Relaxed structures: CoAl2

In CoAl2, a fraction x of the Co atoms was replaced by Ni. Every composition used one cell of 12 atoms with 4 of these sites, and the atoms and the lattice relaxed.

CoAl2 (Fm-3m), relaxed in r2SCAN+rVV10 (our DFT code):
{"group": "Fm-3m", "cell": {"a": 5.604}, "sites": [["Al", "8c", 0.25, 0.25, 0.25], ["Co", "4a", 0, 0, 0]]}

CoAl2 (Fm-3m), relaxed in MS-PBEl (VASP):
{"group": "Fm-3m", "cell": {"a": 5.627}, "sites": [["Al", "8c", 0.25, 0.25, 0.25], ["Co", "4a", 0, 0, 0]]}

Co3NiAl8 (Pm-3m), relaxed in PBEsol (our DFT code):
{"group": "Pm-3m", "cell": {"a": 5.613}, "sites": [["Al", "8g", 0.2516, 0.2516, 0.2516], ["Co", "3c", 0, 0.5, 0.5], ["Ni", "1a", 0, 0, 0]]}

Co3NiAl8 (Pm-3m), relaxed in HSE06 (our DFT code):
{"group": "Pm-3m", "cell": {"a": 5.605}, "sites": [["Al", "8g", 0.2524, 0.2524, 0.2524], ["Co", "3c", 0, 0.5, 0.5], ["Ni", "1a", 0, 0, 0]]}

CoNiAl4 (P4/mmm), relaxed in r2SCAN (our DFT code):
{"group": "P4/mmm", "cell": {"a": 3.981, "c": 5.622}, "sites": [["Al", "4i", 0, 0.5, 0.2534], ["Co", "1d", 0.5, 0.5, 0.5], ["Ni", "1a", 0, 0, 0]]}

CoNiAl4 (P4/mmm), relaxed in PBEsol (our DFT code):
{"group": "P4/mmm", "cell": {"a": 3.975, "c": 5.616}, "sites": [["Al", "4i", 0, 0.5, 0.2533], ["Co", "1d", 0.5, 0.5, 0.5], ["Ni", "1a", 0, 0, 0]]}

CoNiAl4 (P4/mmm), relaxed in LDA (VASP):
{"group": "P4/mmm", "cell": {"a": 3.942, "c": 5.57}, "sites": [["Al", "4i", 0, 0.5, 0.2532], ["Co", "1d", 0.5, 0.5, 0.5], ["Ni", "1a", 0, 0, 0]]}

CoNiAl4 (P4/mmm), relaxed in r2SCAN+rVV10 (our DFT code):
{"group": "P4/mmm", "cell": {"a": 3.974, "c": 5.612}, "sites": [["Al", "4i", 0, 0.5, 0.2533], ["Co", "1d", 0.5, 0.5, 0.5], ["Ni", "1a", 0, 0, 0]]}

CoNiAl4 (P4/mmm), relaxed in MS-PBEl (VASP):
{"group": "P4/mmm", "cell": {"a": 3.991, "c": 5.639}, "sites": [["Al", "4i", 0, 0.5, 0.2535], ["Co", "1d", 0.5, 0.5, 0.5], ["Ni", "1a", 0, 0, 0]]}

CoNiAl4 (P4/mmm), relaxed in HSE06 (our DFT code):
{"group": "P4/mmm", "cell": {"a": 3.973, "c": 5.615}, "sites": [["Al", "4i", 0, 0.5, 0.255], ["Co", "1d", 0.5, 0.5, 0.5], ["Ni", "1a", 0, 0, 0]]}

CoNi3Al8 (Pm-3m), relaxed in PBEsol (our DFT code):
{"group": "Pm-3m", "cell": {"a": 5.626}, "sites": [["Al", "8g", 0.252, 0.252, 0.252], ["Co", "1b", 0.5, 0.5, 0.5], ["Ni", "3d", 0, 0, 0.5]]}

CoNi3Al8 (Pm-3m), relaxed in HSE06 (our DFT code):
{"group": "Pm-3m", "cell": {"a": 5.628}, "sites": [["Al", "8g", 0.2528, 0.2528, 0.2528], ["Co", "1b", 0.5, 0.5, 0.5], ["Ni", "3d", 0, 0, 0.5]]}

NiAl2 (Fm-3m), relaxed in r2SCAN+rVV10 (our DFT code):
{"group": "Fm-3m", "cell": {"a": 5.629}, "sites": [["Al", "8c", 0.25, 0.25, 0.25], ["Ni", "4a", 0, 0, 0]]}

NiAl2 (Fm-3m), relaxed in MS-PBEl (VASP):
{"group": "Fm-3m", "cell": {"a": 5.657}, "sites": [["Al", "8c", 0.25, 0.25, 0.25], ["Ni", "4a", 0, 0, 0]]}
